Computed properties of Co2HfV2 (I4/mmm)

This crystal was derived from Co2HfSi2 (I4/mmm) by replacing Si by V.

Method
GPAW relaxed the cell in PBEsol, with GPAW's PBE PAW data sets, plane waves to 650 eV, Gaussian smearing of 0.1 eV. A copy was also relaxed with the machine-learned potential PET-OMat-S.

Computing times, on virtual CPUs of a shared server
Method | k-points | One run
PBEsol (GPAW) | 8×8×8 | 2.8 min on 2 CPUs
PET-OMat-S | n/a | under 1 s on 1 CPU
One run is the wall time to compute the 5-atom cell from scratch, at fixed geometry with those k-points, plus any analysis of its bands, orbitals and charges, which differs between methods.

A machine-learned potential finds that this structure, once disturbed, distorts and gains at least 8 meV per atom. The density of states is a broadened average over interpolated bands, and can be 20% or more from the value at the Fermi level itself. The orbitals' densities at the program's own Fermi level add up to more than the PBEsol density of states. Two such values in three are over 10% too low, and some by half. The properties listed below are for a state with no moment on Co.

Structure
The crystal is tetragonal (I4/mmm). Its primitive cell in JSON:
{"lattice_angstrom": [[0.0, 3.8002, 0.0], [-3.8002, 0.0, 0.0], [1.9001, 1.9001, 4.9084]], "species": ["V", "V", "Co", "Co", "Hf"], "fractional": [[0.6247, 0.3753, 0.7505], [0.3753, 0.6247, 0.2495], [0.25, 0.25, 0.5], [0.75, 0.75, 0.5], [0.0, 0.0, 0.0]]}

Properties
Property | PBEsol | PET-OMat-S
Formation energy (eV/atom) | 0.065 | 0.057
Volume per atom (Å³) | 14.18 | 14.62
Bulk modulus (GPa) | n/a | 160
Density of states at E_F (states/eV per atom) | 0.82 | n/a

It has no band gap in PBEsol, and the states at the Fermi level are mainly V d and Co d.

Stability
At 0 K, PET-OMat-S finds it unstable, with imaginary vibration in a supercell of 40 atoms (down to 40i cm⁻¹). In PBEsol it is unstable against its elements.